Computed properties of La2MnTiS6 (Fm-3m)

This crystal was derived from La2NiTiS6 (Fm-3m; itself made from La2CoTiO6 by substitution) by replacing Ni by Mn.

We optimised the atoms and lattice with plane-wave PBEsol in VASP, keeping the symmetry. For comparison we relaxed it with the machine-learned potential MACE-MPA-0 and r2SCAN (our DFT code).

Computing times, on virtual CPUs of a shared Intel Xeon (Granite Rapids) server
Method | k-points | One run
PBEsol (VASP) | 6×6×6 | not given
r2SCAN (our DFT code) | 6×6×6 | 3 min on 1 CPU
MACE-MPA-0 | n/a | under 1 s on 1 CPU
One run is the wall time to compute the 10-atom cell from scratch, at fixed geometry with those k-points, plus any analysis of its bands, orbitals and charges, which differs between methods.

A machine-learned potential finds that this structure, once disturbed, distorts and gains at least 211 meV per atom. The density of states is a broadened average over interpolated bands, and can be 20% or more from the value at the Fermi level itself. The formation energy's elemental references include antiferromagnetic fcc Mn and the S8 molecule. The spins were started parallel, and another order may lie lower.

Method | Formation energy (eV/atom) | Spin moment per atom (μB) | Volume per atom (Å³) | Density of states at E_F (states/eV per atom)
PBEsol | −1.461 | 0.28 | 19.37 | 0.43
MACE-MPA-0 | −1.378 | n/a | 21.05 | n/a
r2SCAN | n/a | 0.47 | n/a | 0.20

It has no band gap in PBEsol, and the states at the Fermi level are mainly Mn d and Ti d.

At 0 K, MACE-MPA-0 finds it unstable, with imaginary vibration at the zone centre (down to 152i cm⁻¹).

The crystal is cubic (Fm-3m). Its primitive cell in JSON:
{"lattice_angstrom": [[0.0, 4.5926, 4.5926], [4.5926, 0.0, 4.5926], [4.5926, 4.5926, 0.0]], "species": ["S", "S", "S", "S", "S", "S", "Ti", "Mn", "La", "La"], "fractional": [[0.2542, 0.7458, 0.2542], [0.2542, 0.7458, 0.7458], [0.7458, 0.2542, 0.7458], [0.7458, 0.2542, 0.2542], [0.7458, 0.7458, 0.2542], [0.2542, 0.2542, 0.7458], [0.0, 0.0, 0.0], [0.5, 0.5, 0.5], [0.75, 0.75, 0.75], [0.25, 0.25, 0.25]]}